Relaxed structures: Ti2Fe

Films of Ti2Fe with (110) faces were cut to different thicknesses. Each has the bulk's composition, and bare surfaces. The in-plane lattice was held at the bulk's, and all atoms relaxed.

The (110) surface of Ti2Fe (I4/mmm), 6.3 Å film, relaxed in r2SCAN:
9
Lattice="4.2056 0 0 -2.1028 4.7659 0 0 0 17.1721" pbc="T T F"
Ti 0 1.355 6.501
Ti 2.103 3.411 6.501
Fe 2.103 0 6.675
Fe 0 0 8.586
Ti 2.103 1.483 8.586
Ti 0 3.283 8.586
Fe 2.103 0 10.497
Ti 0 1.355 10.671
Ti 2.103 3.411 10.671

The (110) surface of Ti2Fe (I4/mmm), 6.3 Å film, relaxed in PBEsol:
9
Lattice="4.1721 0 0 -2.0861 4.7081 0 0 0 17.1721" pbc="T T F"
Ti 0 1.349 6.517
Ti 2.086 3.359 6.517
Fe 2.086 0 6.686
Fe 0 0 8.586
Ti 2.086 1.48 8.586
Ti 0 3.228 8.586
Fe 2.086 0 10.486
Ti 0 1.349 10.656
Ti 2.086 3.359 10.656

The (110) surface of Ti2Fe (I4/mmm), 8.3 Å film, relaxed in r2SCAN:
12
Lattice="4.2056 0 0 -2.1028 4.7659 0 0 0 19.2582" pbc="T T F"
Ti 0 1.356 6.515
Ti 2.103 3.41 6.515
Fe 2.103 0 6.67
Fe 0 0 8.545
Ti 2.103 1.471 8.569
Ti 0 3.295 8.569
Fe 2.103 0 10.713
Ti 0 1.471 10.689
Ti 2.103 3.295 10.689
Fe 0 0 12.588
Ti 2.103 1.356 12.743
Ti 0 3.41 12.743

The (110) surface of Ti2Fe (I4/mmm), 8.3 Å film, relaxed in PBEsol:
12
Lattice="4.1721 0 0 -2.0861 4.7081 0 0 0 19.2582" pbc="T T F"
Ti 0 1.354 6.538
Ti 2.086 3.355 6.538
Fe 2.086 0 6.69
Fe 0 0 8.549
Ti 2.086 1.461 8.577
Ti 0 3.247 8.577
Fe 2.086 0 10.709
Ti 0 1.461 10.681
Ti 2.086 3.247 10.681
Fe 0 0 12.569
Ti 2.086 1.354 12.72
Ti 0 3.355 12.72

The (110) surface of Ti2Fe (I4/mmm), 10.4 Å film, relaxed in r2SCAN:
15
Lattice="4.2056 0 0 -2.1028 4.7659 0 0 0 21.3442" pbc="T T F"
Ti 0 1.355 6.504
Ti 2.103 3.411 6.504
Fe 2.103 0 6.66
Fe 0 0 8.542
Ti 2.103 1.465 8.575
Ti 0 3.301 8.575
Fe 2.103 0 10.672
Ti 0 1.458 10.672
Ti 2.103 3.308 10.672
Fe 0 0 12.803
Ti 2.103 1.465 12.77
Ti 0 3.301 12.77
Fe 2.103 0 14.684
Ti 0 1.355 14.84
Ti 2.103 3.411 14.84

The (110) surface of Ti2Fe (I4/mmm), 10.4 Å film, relaxed in PBEsol:
15
Lattice="4.1721 0 0 -2.0861 4.7081 0 0 0 21.3442" pbc="T T F"
Ti 0 1.351 6.532
Ti 2.086 3.357 6.532
Fe 2.086 0 6.687
Fe 0 0 8.552
Ti 2.086 1.459 8.589
Ti 0 3.249 8.589
Fe 2.086 0 10.672
Ti 0 1.442 10.672
Ti 2.086 3.266 10.672
Fe 0 0 12.793
Ti 2.086 1.459 12.755
Ti 0 3.249 12.755
Fe 2.086 0 14.657
Ti 0 1.351 14.812
Ti 2.086 3.357 14.812

The (110) surface of Ti2Fe (I4/mmm), 12.5 Å film, relaxed in r2SCAN:
18
Lattice="4.2056 0 0 -2.1028 4.7659 0 0 0 23.4303" pbc="T T F"
Ti 0 1.355 6.495
Ti 2.103 3.411 6.495
Fe 2.103 0 6.651
Fe 0 0 8.532
Ti 2.103 1.467 8.561
Ti 0 3.299 8.561
Fe 2.103 0 10.666
Ti 0 1.45 10.677
Ti 2.103 3.315 10.677
Fe 0 0 12.765
Ti 2.103 1.45 12.753
Ti 0 3.315 12.753
Fe 2.103 0 14.898
Ti 0 1.467 14.869
Ti 2.103 3.299 14.869
Fe 0 0 16.779
Ti 2.103 1.355 16.935
Ti 0 3.411 16.935

The (110) surface of Ti2Fe (I4/mmm), 12.5 Å film, relaxed in PBEsol:
18
Lattice="4.1721 0 0 -2.0861 4.7081 0 0 0 23.4303" pbc="T T F"
Ti 0 1.35 6.534
Ti 2.086 3.358 6.534
Fe 2.086 0 6.687
Fe 0 0 8.55
Ti 2.086 1.459 8.587
Ti 0 3.249 8.587
Fe 2.086 0 10.676
Ti 0 1.438 10.683
Ti 2.086 3.27 10.683
Ti 2.086 1.438 12.747
Ti 0 3.27 12.747
Fe 0 0 12.755
Ti 0 1.459 14.843
Ti 2.086 3.249 14.843
Fe 2.086 0 14.88
Fe 0 0 16.743
Ti 2.086 1.35 16.896
Ti 0 3.358 16.896
